Relaxed structures: SnSi5C6

In SnSi5C6, every Sn atom was replaced by Ge or Pb. Each began in the structure of SnSi5C6, and the atoms and the lattice relaxed within its symmetry.

SnSi5C6 (P31m), relaxed in r2SCAN (our DFT code):
{"group": "P31m", "cell": {"a": 5.463, "c": 5.172}, "sites": [["C", "1a", 0, 0, 0.0825], ["C", "2b", "1/3", "2/3", 0.1318], ["C", "3c", 0, 0.3698, 0.6338], ["Si", "2b", "1/3", "2/3", 0.5035], ["Si", "3c", 0, 0.3422, 0.9984], ["Sn", "1a", 0, 0, 0.5002]]}

SnSi5C6 (P31m), relaxed in mBEEF (VASP):
{"group": "P31m", "cell": {"a": 5.449, "c": 5.157}, "sites": [["C", "1a", 0, 0, 0.0816], ["C", "2b", "1/3", "2/3", 0.1317], ["C", "3c", 0, 0.3707, 0.634], ["Si", "2b", "1/3", "2/3", 0.5034], ["Si", "3c", 0, 0.3423, 0.9985], ["Sn", "1a", 0, 0, 0.5009]]}

GeSi5C6 (P31m), relaxed in r2SCAN (our DFT code):
{"group": "P31m", "cell": {"a": 5.367, "c": 5.092}, "sites": [["C", "1a", 0, 0, 0.1097], ["C", "2b", "1/3", "2/3", 0.1274], ["C", "3c", 0, 0.3454, 0.6281], ["Ge", "1a", 0, 0, 0.499], ["Si", "2b", "1/3", "2/3", 0.5012], ["Si", "3c", 0, 0.3364, 0]]}

GeSi5C6 (P31m), relaxed in mBEEF (VASP):
{"group": "P31m", "cell": {"a": 5.353, "c": 5.068}, "sites": [["C", "1a", 0, 0, 0.1108], ["C", "2b", "1/3", "2/3", 0.1268], ["C", "3c", 0, 0.345, 0.6276], ["Ge", "1a", 0, 0, 0.5015], ["Si", "2b", "1/3", "2/3", 0.5007], ["Si", "3c", 0, 0.3363, 0]]}

PbSi5C6 (P31m), relaxed in r2SCAN (our DFT code):
{"group": "P31m", "cell": {"a": 5.5, "c": 5.217}, "sites": [["C", "1a", 0, 0, 0.0681], ["C", "2b", "1/3", "2/3", 0.1343], ["C", "3c", 0, 0.382, 0.6375], ["Pb", "1a", 0, 0, 0.4983], ["Si", "2b", "1/3", "2/3", 0.5042], ["Si", "3c", 0, 0.3446, 0.998]]}

PbSi5C6 (P31m), relaxed in mBEEF (VASP):
{"group": "P31m", "cell": {"a": 5.482, "c": 5.202}, "sites": [["C", "1a", 0, 0, 0.0681], ["C", "2b", "1/3", "2/3", 0.1342], ["C", "3c", 0, 0.3817, 0.6375], ["Pb", "1a", 0, 0, 0.4978], ["Si", "2b", "1/3", "2/3", 0.5043], ["Si", "3c", 0, 0.3444, 0.9981]]}

GeSi5C6 (P31m), held on the lattice of SnSi5C6, relaxed in r2SCAN (our DFT code):
{"group": "P31m", "cell": {"a": 5.463, "c": 5.172}, "sites": [["C", "1a", 0, 0, 0.1095], ["C", "2b", "1/3", "2/3", 0.1272], ["C", "3c", 0, 0.3457, 0.6279], ["Ge", "1a", 0, 0, 0.4993], ["Si", "2b", "1/3", "2/3", 0.5014], ["Si", "3c", 0, 0.3364, 0]]}

GeSi5C6 (P31m), held on the lattice of SnSi5C6, relaxed in mBEEF (VASP):
{"group": "P31m", "cell": {"a": 5.449, "c": 5.157}, "sites": [["C", "1a", 0, 0, 0.1105], ["C", "2b", "1/3", "2/3", 0.1267], ["C", "3c", 0, 0.3452, 0.6276], ["Ge", "1a", 0, 0, 0.5011], ["Si", "2b", "1/3", "2/3", 0.5011], ["Si", "3c", 0, 0.3363, 0]]}
